Relaxed structures: Ti2Ag

In Ti2Ag, one Ag atom in 9 was replaced by Na or Si. All runs used one cell of 27 atoms, in which the atoms and the lattice relaxed.

Ti2Ag (I4/mmm), relaxed in r2SCAN+D3(BJ)-ATM:
{"group": "I4/mmm", "cell": {"a": 2.923, "c": 11.854}, "sites": [["Ag", "2a", 0, 0, 0], ["Ti", "4e", 0, 0, 0.3285]]}

Ti2Ag (I4/mmm), relaxed in HSE12s:
{"group": "I4/mmm", "cell": {"a": 2.934, "c": 11.942}, "sites": [["Ag", "2a", 0, 0, 0], ["Ti", "4e", 0, 0, 0.3265]]}

Na substituting for Ag in Ti2Ag (I4/mmm), 1 in 9, relaxed in r2SCAN:
{"group": "I4/mmm", "cell": {"a": 8.743, "c": 12.203}, "sites": [["Ag", "8h", 0.1689, 0.1689, 0.5], ["Ag", "8i", 0, 0.3336, 0], ["Na", "2a", 0, 0, 0], ["Ti", "4e", 0, 0, 0.3294], ["Ti", "16m", 0.1677, 0.1677, 0.1764], ["Ti", "16n", 0, 0.3342, 0.329]]}

Na substituting for Ag in Ti2Ag (I4/mmm), 1 in 9, relaxed in PBEsol:
{"group": "I4/mmm", "cell": {"a": 8.623, "c": 12.183}, "sites": [["Ag", "8h", 0.1687, 0.1687, 0.5], ["Ag", "8i", 0, 0.3339, 0], ["Na", "2a", 0, 0, 0], ["Ti", "4e", 0, 0, 0.3297], ["Ti", "16m", 0.1678, 0.1678, 0.1762], ["Ti", "16n", 0, 0.3341, 0.329]]}

Na substituting for Ag in Ti2Ag (I4/mmm), 1 in 9, relaxed in r2SCAN+D3(BJ)-ATM:
{"group": "I4/mmm", "cell": {"a": 8.714, "c": 12.129}, "sites": [["Ag", "8h", 0.1688, 0.1688, 0.5], ["Ag", "8i", 0, 0.3334, 0], ["Na", "2a", 0, 0, 0], ["Ti", "4e", 0, 0, 0.3296], ["Ti", "16m", 0.1676, 0.1676, 0.1761], ["Ti", "16n", 0, 0.3343, 0.3293]]}

Na substituting for Ag in Ti2Ag (I4/mmm), 1 in 9, relaxed in HSE06:
{"group": "I4/mmm", "cell": {"a": 8.769, "c": 12.173}, "sites": [["Ag", "8h", 0.1691, 0.1691, 0.5], ["Ag", "8i", 0, 0.3336, 0], ["Na", "2a", 0, 0, 0], ["Ti", "4e", 0, 0, 0.3281], ["Ti", "16m", 0.1673, 0.1673, 0.178], ["Ti", "16n", 0, 0.3342, 0.3276]]}

Na substituting for Ag in Ti2Ag (I4/mmm), 1 in 9, relaxed in HSE12s:
{"group": "I4/mmm", "cell": {"a": 8.768, "c": 12.189}, "sites": [["Ag", "8h", 0.169, 0.169, 0.5], ["Ag", "8i", 0, 0.3335, 0], ["Na", "2a", 0, 0, 0], ["Ti", "4e", 0, 0, 0.3276], ["Ti", "16m", 0.1674, 0.1674, 0.1782], ["Ti", "16n", 0, 0.3342, 0.3273]]}

Si substituting for Ag in Ti2Ag (I4/mmm), 1 in 9, relaxed in r2SCAN:
{"group": "I4/mmm", "cell": {"a": 8.86, "c": 11.659}, "sites": [["Ag", "8h", 0.1642, 0.1642, 0.5], ["Ag", "8i", 0, 0.3353, 0], ["Si", "2a", 0, 0, 0], ["Ti", "4e", 0, 0, 0.3261], ["Ti", "16m", 0.1671, 0.1671, 0.1657], ["Ti", "16n", 0, 0.331, 0.327]]}

Si substituting for Ag in Ti2Ag (I4/mmm), 1 in 9, relaxed in PBEsol:
{"group": "I4/mmm", "cell": {"a": 8.599, "c": 11.999}, "sites": [["Ag", "8h", 0.1664, 0.1664, 0.5], ["Ag", "8i", 0, 0.3311, 0], ["Si", "2a", 0, 0, 0], ["Ti", "4e", 0, 0, 0.33], ["Ti", "16m", 0.165, 0.165, 0.1693], ["Ti", "16n", 0, 0.3329, 0.3282]]}

Si substituting for Ag in Ti2Ag (I4/mmm), 1 in 9, relaxed in r2SCAN+D3(BJ)-ATM:
{"group": "I4/mmm", "cell": {"a": 8.836, "c": 11.588}, "sites": [["Ag", "8h", 0.1641, 0.1641, 0.5], ["Ag", "8i", 0, 0.3356, 0], ["Si", "2a", 0, 0, 0], ["Ti", "4e", 0, 0, 0.326], ["Ti", "16m", 0.1672, 0.1672, 0.1654], ["Ti", "16n", 0, 0.3309, 0.3271]]}

Si substituting for Ag in Ti2Ag (I4/mmm), 1 in 9, relaxed in HSE06:
{"group": "I4/mmm", "cell": {"a": 8.914, "c": 11.522}, "sites": [["Ag", "8h", 0.1634, 0.1634, 0.5], ["Ag", "8i", 0, 0.3353, 0], ["Si", "2a", 0, 0, 0], ["Ti", "4e", 0, 0, 0.3228], ["Ti", "16m", 0.1683, 0.1683, 0.1663], ["Ti", "16n", 0, 0.3304, 0.3255]]}

Si substituting for Ag in Ti2Ag (I4/mmm), 1 in 9, relaxed in HSE12s:
{"group": "I4/mmm", "cell": {"a": 8.917, "c": 11.511}, "sites": [["Ag", "8h", 0.1633, 0.1633, 0.5], ["Ag", "8i", 0, 0.3357, 0], ["Si", "2a", 0, 0, 0], ["Ti", "4e", 0, 0, 0.3224], ["Ti", "16m", 0.1682, 0.1682, 0.1662], ["Ti", "16n", 0, 0.3303, 0.3252]]}
